Relaxed structures: BaSi2

In BaSi2, one Si atom in 24 was replaced by Li or Fe. All runs used one cell of 36 atoms, in which the atoms and the lattice relaxed.

BaSi2 (P6/mmm), relaxed in r2SCAN+rVV10:
{"group": "P6/mmm", "cell": {"a": 4.115, "c": 5.086}, "sites": [["Ba", "1a", 0, 0, 0], ["Si", "2d", "1/3", "2/3", 0.5]]}

BaSi2 (P6/mmm), relaxed in HSE12s:
{"group": "P6/mmm", "cell": {"a": 4.093, "c": 5.11}, "sites": [["Ba", "1a", 0, 0, 0], ["Si", "2d", "1/3", "2/3", 0.5]]}

Li substituting for Si in BaSi2 (P6/mmm), 1 in 24, relaxed in r2SCAN:
{"group": "R32", "cell": {"a": 14.339, "c": 15.413}, "sites": [["Ba", "9d", 0, 0.3327, 0], ["Ba", "9d", 0, 0.8319, 0], ["Ba", "18f", 0.0025, 0.8298, 0.6659], ["Li", "3b", 0, 0, 0.5], ["Si", "6c", 0, 0, 0.1903], ["Si", "9e", 0, 0.173, 0.5], ["Si", "9e", 0, 0.5012, 0.5], ["Si", "9e", 0, 0.6684, 0.5], ["Si", "18f", 0.0016, 0.1645, 0.8447], ["Si", "18f", 0.0049, 0.4996, 0.8405]]}

Li substituting for Si in BaSi2 (P6/mmm), 1 in 24, relaxed in PBEsol:
{"group": "R32", "cell": {"a": 14.242, "c": 15.015}, "sites": [["Ba", "9d", 0, 0.3329, 0], ["Ba", "9d", 0, 0.8327, 0], ["Ba", "18f", 0.002, 0.8301, 0.6667], ["Li", "3b", 0, 0, 0.5], ["Si", "6c", 0, 0, 0.1869], ["Si", "9e", 0, 0.1712, 0.5], ["Si", "9e", 0, 0.501, 0.5], ["Si", "9e", 0, 0.6682, 0.5], ["Si", "18f", 0.0015, 0.1651, 0.8425], ["Si", "18f", 0.0037, 0.4993, 0.8384]]}

Li substituting for Si in BaSi2 (P6/mmm), 1 in 24, relaxed in r2SCAN+rVV10:
{"group": "R32", "cell": {"a": 14.292, "c": 15.327}, "sites": [["Ba", "9e", 0, 0.3329, 0.5], ["Ba", "9e", 0, 0.8321, 0.5], ["Ba", "18f", 0.0024, 0.83, 0.166], ["Li", "3a", 0, 0, 0], ["Si", "6c", 0, 0, 0.3107], ["Si", "9d", 0, 0.1722, 0], ["Si", "9d", 0, 0.501, 0], ["Si", "9d", 0, 0.6683, 0], ["Si", "18f", 0.0016, 0.1646, 0.3444], ["Si", "18f", 0.0045, 0.4995, 0.3402]]}

Li substituting for Si in BaSi2 (P6/mmm), 1 in 24, relaxed in HSE06:
{"group": "R32", "cell": {"a": 14.255, "c": 15.406}, "sites": [["Ba", "9e", 0, 0.3329, 0.5], ["Ba", "9e", 0, 0.8308, 0.5], ["Ba", "18f", 0.0033, 0.8299, 0.1654], ["Li", "3a", 0, 0, 0], ["Si", "6c", 0, 0, 0.3063], ["Si", "9d", 0, 0.1722, 0], ["Si", "9d", 0, 0.5006, 0], ["Si", "9d", 0, 0.6685, 0], ["Si", "18f", 0.0012, 0.1634, 0.348], ["Si", "18f", 0.0053, 0.4996, 0.3441]]}

Li substituting for Si in BaSi2 (P6/mmm), 1 in 24, relaxed in HSE12s:
{"group": "R32", "cell": {"a": 14.235, "c": 15.427}, "sites": [["Ba", "9d", 0, 0.3329, 0], ["Ba", "9d", 0, 0.8311, 0], ["Ba", "18f", 0.0031, 0.83, 0.6654], ["Li", "3b", 0, 0, 0.5], ["Si", "6c", 0, 0, 0.1928], ["Si", "9e", 0, 0.1723, 0.5], ["Si", "9e", 0, 0.5006, 0.5], ["Si", "9e", 0, 0.6684, 0.5], ["Si", "18f", 0.0012, 0.1636, 0.8471], ["Si", "18f", 0.0053, 0.4996, 0.8431]]}

Fe substituting for Si in BaSi2 (P6/mmm), 1 in 24, spin-polarized, relaxed in r2SCAN:
{"group": "R32", "cell": {"a": 14.246, "c": 15.472}, "sites": [["Ba", "9e", 0, 0.3319, 0.5], ["Ba", "9e", 0, 0.8307, 0.5], ["Ba", "18f", 0.0027, 0.8326, 0.8335], ["Fe", "3a", 0, 0, 0], ["Si", "6c", 0, 0, 0.3504], ["Si", "9d", 0, 0.1615, 0], ["Si", "9d", 0, 0.5032, 0], ["Si", "9d", 0, 0.67, 0], ["Si", "18f", 0.0014, 0.4963, 0.327], ["Si", "18f", 0.0026, 0.1662, 0.3204]]}

Fe substituting for Si in BaSi2 (P6/mmm), 1 in 24, spin-polarized, relaxed in PBEsol:
{"group": "R32", "cell": {"a": 14.139, "c": 15.091}, "sites": [["Ba", "9d", 0, 0.3312, 0], ["Ba", "9d", 0, 0.8304, 0], ["Ba", "18f", 0.0024, 0.8333, 0.3331], ["Fe", "3b", 0, 0, 0.5], ["Si", "6c", 0, 0, 0.1501], ["Si", "9e", 0, 0.1573, 0.5], ["Si", "9e", 0, 0.5028, 0.5], ["Si", "9e", 0, 0.6702, 0.5], ["Si", "18f", 0.0004, 0.4956, 0.1715], ["Si", "18f", 0.0018, 0.166, 0.822]]}

Fe substituting for Si in BaSi2 (P6/mmm), 1 in 24, spin-polarized, relaxed in r2SCAN+rVV10:
{"group": "R32", "cell": {"a": 14.205, "c": 15.382}, "sites": [["Ba", "9d", 0, 0.3319, 0], ["Ba", "9d", 0, 0.8308, 0], ["Ba", "18f", 0.0027, 0.8327, 0.3334], ["Fe", "3b", 0, 0, 0.5], ["Si", "6c", 0, 0, 0.1502], ["Si", "9e", 0, 0.1614, 0.5], ["Si", "9e", 0, 0.5031, 0.5], ["Si", "9e", 0, 0.6698, 0.5], ["Si", "18f", 0.0013, 0.4963, 0.8273], ["Si", "18f", 0.0025, 0.1662, 0.821]]}

Fe substituting for Si in BaSi2 (P6/mmm), 1 in 24, spin-polarized, relaxed in HSE06 (doubtful):
{"group": "R32", "cell": {"a": 14.199, "c": 15.449}, "sites": [["Ba", "9e", 0, 0.3321, 0.5], ["Ba", "9e", 0, 0.8303, 0.5], ["Ba", "18f", 0.0031, 0.8315, 0.834], ["Fe", "3a", 0, 0, 0], ["Si", "6c", 0, 0, 0.3538], ["Si", "9d", 0, 0.1654, 0], ["Si", "9d", 0, 0.5033, 0], ["Si", "9d", 0, 0.6702, 0], ["Si", "18f", 0.0032, 0.497, 0.3243], ["Si", "18f", 0.0033, 0.1655, 0.3165]]}

Fe substituting for Si in BaSi2 (P6/mmm), 1 in 24, spin-polarized, relaxed in HSE12s (doubtful):
{"group": "R32", "cell": {"a": 14.202, "c": 15.495}, "sites": [["Ba", "9d", 0, 0.3314, 0], ["Ba", "9d", 0, 0.831, 0], ["Ba", "18f", 0.0029, 0.8303, 0.3331], ["Fe", "3b", 0, 0, 0.5], ["Si", "6c", 0, 0, 0.1469], ["Si", "9e", 0, 0.1705, 0.5], ["Si", "9e", 0, 0.5035, 0.5], ["Si", "9e", 0, 0.6701, 0.5], ["Si", "18f", 0.0036, 0.1656, 0.8166], ["Si", "18f", 0.0046, 0.4986, 0.8237]]}
